Relaxed structures: Ge

Films of Ge with (001) faces were cut to different thicknesses. Hydrogen caps every broken bond. The in-plane lattice was held at the bulk's, and all atoms relaxed.

The (001) surface of Ge (Fd-3m), 18.7 Å film, hydrogen-capped, relaxed in PBE (VASP):
17
Lattice="4.0729 0 0 0 4.0729 0 0 0 32.1043" pbc="T T F"
H 2.036 0.819 6.558
H 2.036 3.254 6.558
Ge 2.036 2.036 7.498
Ge 0 2.036 8.893
Ge 0 0 10.322
Ge 2.036 0 11.752
Ge 2.036 2.036 13.185
Ge 0 2.036 14.618
Ge 0 0 16.052
Ge 2.036 0 17.486
Ge 2.036 2.036 18.919
Ge 0 2.036 20.352
Ge 0 0 21.783
Ge 2.036 0 23.211
Ge 2.036 2.036 24.607
H 0.819 2.036 25.546
H 3.254 2.036 25.546
